Relaxed structures: GaAl5P3As3

One point defect at a time was put into GaAl5P3As3: Ga-on-Al antisite (site 3 of 5); As-on-P antisite (site 3 of 3); P-on-Ga antisite. The perfect cell has 48 atoms. Its lattice was held, and the atoms relaxed.

A neutral Ga-on-Al antisite (site 3 of 5) in GaAl5P3As3 (P3m1), 48-atom cell, relaxed in r2SCAN:
{"group": "P3m1", "cell": {"a": 7.883, "c": 19.317}, "sites": [["Al", "1a", 0, 0, 0.3328], ["Al", "1a", 0, 0, 0.8367], ["Al", "1b", "1/3", "2/3", 0.9992], ["Al", "1c", "2/3", "1/3", 0.1615], ["Al", "3d", 0, 0.5, 0.8368], ["Al", "3d", 0.0003, 0.5002, 0.3328], ["Al", "3d", 0.1667, 0.3333, 0.1614], ["Al", "3d", 0.333, 0.1665, 0.5041], ["Al", "3d", 0.3333, 0.1667, 0.9992], ["As", "1a", 0, 0, 0.4598], ["As", "1c", "2/3", "1/3", 0.2888], ["As", "1c", "2/3", "1/3", 0.7929], ["As", "3d", 0.1667, 0.3333, 0.2885], ["As", "3d", 0.1667, 0.3335, 0.7928], ["As", "3d", 0.5002, 0.0005, 0.4598], ["Ga", "1b", "1/3", "2/3", 0.504], ["Ga", "1c", "2/3", "1/3", 0.666], ["Ga", "3d", 0.1667, 0.3335, 0.6658], ["P", "1a", 0, 0, 0.9597], ["P", "1b", "1/3", "2/3", 0.1221], ["P", "1b", "1/3", "2/3", 0.6265], ["P", "3d", 0.3333, 0.1667, 0.6267], ["P", "3d", 0.3334, 0.1667, 0.1222], ["P", "3d", 0.5, 0, 0.9598]]}

A neutral Ga-on-Al antisite (site 3 of 5) in GaAl5P3As3 (P3m1), 48-atom cell, relaxed in PBEsol:
{"group": "P3m1", "cell": {"a": 7.873, "c": 19.29}, "sites": [["Al", "1a", 0, 0, 0.9991], ["Al", "1b", "1/3", "2/3", 0.1613], ["Al", "1c", "2/3", "1/3", 0.3328], ["Al", "1c", "2/3", "1/3", 0.8368], ["Al", "3d", 0.1665, 0.333, 0.3329], ["Al", "3d", 0.1667, 0.3333, 0.837], ["Al", "3d", 0.3333, 0.1667, 0.1611], ["Al", "3d", 0.5, 0, 0.9991], ["Al", "3d", 0.5001, 0.0003, 0.5044], ["As", "1b", "1/3", "2/3", 0.2886], ["As", "1b", "1/3", "2/3", 0.7928], ["As", "1c", "2/3", "1/3", 0.4599], ["As", "3d", 0.1667, 0.3335, 0.46], ["As", "3d", 0.3332, 0.1666, 0.7927], ["As", "3d", 0.3334, 0.1667, 0.2883], ["Ga", "1a", 0, 0, 0.5043], ["Ga", "1b", "1/3", "2/3", 0.6659], ["Ga", "3d", 0.3331, 0.1666, 0.6657], ["P", "1a", 0, 0, 0.122], ["P", "1a", 0, 0, 0.6266], ["P", "1c", "2/3", "1/3", 0.9598], ["P", "3d", 0, 0.5, 0.1221], ["P", "3d", 0.1667, 0.3333, 0.9599], ["P", "3d", 0.5, 0, 0.627]]}

A neutral As-on-P antisite (site 3 of 3) in GaAl5P3As3 (P3m1), 48-atom cell, relaxed in r2SCAN:
{"group": "P3m1", "cell": {"a": 7.883, "c": 19.317}, "sites": [["Al", "1a", 0, 0, 0.504], ["Al", "1a", 0, 0, 0.996], ["Al", "1b", "1/3", "2/3", 0.1618], ["Al", "1c", "2/3", "1/3", 0.3345], ["Al", "1c", "2/3", "1/3", 0.8366], ["Al", "3d", 0.0004, 0.5002, 0.5042], ["Al", "3d", 0.1667, 0.3334, 0.333], ["Al", "3d", 0.1671, 0.3341, 0.8362], ["Al", "3d", 0.3397, 0.1699, 0.1626], ["Al", "3d", 0.5001, 0.0003, 0.999], ["As", "1a", 0, 0, 0.1222], ["As", "1b", "1/3", "2/3", 0.2887], ["As", "1b", "1/3", "2/3", 0.7921], ["As", "1c", "2/3", "1/3", 0.4609], ["As", "3d", 0.1667, 0.3334, 0.4599], ["As", "3d", 0.3334, 0.1667, 0.7927], ["As", "3d", 0.3347, 0.1673, 0.2895], ["Ga", "1b", "1/3", "2/3", 0.6656], ["Ga", "3d", 0.3334, 0.1667, 0.6658], ["P", "1a", 0, 0, 0.6266], ["P", "1c", "2/3", "1/3", 0.9596], ["P", "3d", 0.0001, 0.5, 0.6266], ["P", "3d", 0.0003, 0.5001, 0.1221], ["P", "3d", 0.1673, 0.3347, 0.9589]]}

A neutral As-on-P antisite (site 3 of 3) in GaAl5P3As3 (P3m1), 48-atom cell, relaxed in PBEsol:
{"group": "P3m1", "cell": {"a": 7.873, "c": 19.29}, "sites": [["Al", "1a", 0, 0, 0.5043], ["Al", "1a", 0, 0, 0.9958], ["Al", "1b", "1/3", "2/3", 0.1615], ["Al", "1c", "2/3", "1/3", 0.3346], ["Al", "1c", "2/3", "1/3", 0.8367], ["Al", "3d", 0.0005, 0.5003, 0.5045], ["Al", "3d", 0.1667, 0.3334, 0.3329], ["Al", "3d", 0.1671, 0.3342, 0.8363], ["Al", "3d", 0.3401, 0.17, 0.1623], ["Al", "3d", 0.5002, 0.0003, 0.9989], ["As", "1a", 0, 0, 0.122], ["As", "1b", "1/3", "2/3", 0.2885], ["As", "1b", "1/3", "2/3", 0.7919], ["As", "1c", "2/3", "1/3", 0.4612], ["As", "3d", 0.1667, 0.3334, 0.46], ["As", "3d", 0.3333, 0.1667, 0.7926], ["As", "3d", 0.3348, 0.1674, 0.2893], ["Ga", "1b", "1/3", "2/3", 0.6654], ["Ga", "3d", 0.3333, 0.1667, 0.6657], ["P", "1a", 0, 0, 0.6269], ["P", "1c", "2/3", "1/3", 0.9597], ["P", "3d", 0.0001, 0.5, 0.6269], ["P", "3d", 0.0004, 0.5002, 0.1219], ["P", "3d", 0.1674, 0.3348, 0.959]]}

A neutral P-on-Ga antisite in GaAl5P3As3 (P3m1), 48-atom cell, relaxed in r2SCAN:
{"group": "P3m1", "cell": {"a": 7.883, "c": 19.317}, "sites": [["Al", "1a", 0, 0, 0.1615], ["Al", "1b", "1/3", "2/3", 0.3321], ["Al", "1b", "1/3", "2/3", 0.8373], ["Al", "1c", "2/3", "1/3", 0.5042], ["Al", "1c", "2/3", "1/3", 0.9985], ["Al", "3d", 0.1664, 0.3328, 0.9993], ["Al", "3d", 0.1669, 0.3339, 0.5042], ["Al", "3d", 0.3336, 0.1668, 0.333], ["Al", "3d", 0.3342, 0.1671, 0.8365], ["Al", "3d", 0.5001, 0.0001, 0.1614], ["As", "1a", 0, 0, 0.2889], ["As", "1a", 0, 0, 0.791], ["As", "1b", "1/3", "2/3", 0.4593], ["As", "3d", 0.0004, 0.5002, 0.7934], ["As", "3d", 0.3332, 0.1666, 0.4603], ["As", "3d", 0.5002, 0.0004, 0.2885], ["Ga", "3d", 0.5003, 0.0006, 0.667], ["P", "1a", 0, 0, 0.6616], ["P", "1b", "1/3", "2/3", 0.9601], ["P", "1c", "2/3", "1/3", 0.1217], ["P", "1c", "2/3", "1/3", 0.6271], ["P", "3d", 0.1666, 0.3332, 0.1222], ["P", "3d", 0.1701, 0.3402, 0.6271], ["P", "3d", 0.3326, 0.1663, 0.9593]]}

A neutral P-on-Ga antisite in GaAl5P3As3 (P3m1), 48-atom cell, relaxed in PBEsol:
{"group": "P3m1", "cell": {"a": 7.873, "c": 19.29}, "sites": [["Al", "1a", 0, 0, 0.1612], ["Al", "1b", "1/3", "2/3", 0.333], ["Al", "1b", "1/3", "2/3", 0.838], ["Al", "1c", "2/3", "1/3", 0.5047], ["Al", "1c", "2/3", "1/3", 0.997], ["Al", "3d", 0.1664, 0.3329, 0.5055], ["Al", "3d", 0.1664, 0.3329, 0.999], ["Al", "3d", 0.3335, 0.1668, 0.3332], ["Al", "3d", 0.3345, 0.1672, 0.8356], ["Al", "3d", 0.5002, 0.0004, 0.1608], ["As", "1a", 0, 0, 0.2887], ["As", "1a", 0, 0, 0.7875], ["As", "1b", "1/3", "2/3", 0.461], ["As", "3d", 0.0011, 0.5006, 0.7931], ["As", "3d", 0.3331, 0.1665, 0.4607], ["As", "3d", 0.5001, 0.0002, 0.2884], ["Ga", "3d", 0.5007, 0.0014, 0.667], ["P", "1a", 0, 0, 0.662], ["P", "1b", "1/3", "2/3", 0.9604], ["P", "1c", "2/3", "1/3", 0.1206], ["P", "1c", "2/3", "1/3", 0.6276], ["P", "3d", 0.1665, 0.3331, 0.122], ["P", "3d", 0.1681, 0.3362, 0.6291], ["P", "3d", 0.3312, 0.1656, 0.9584]]}
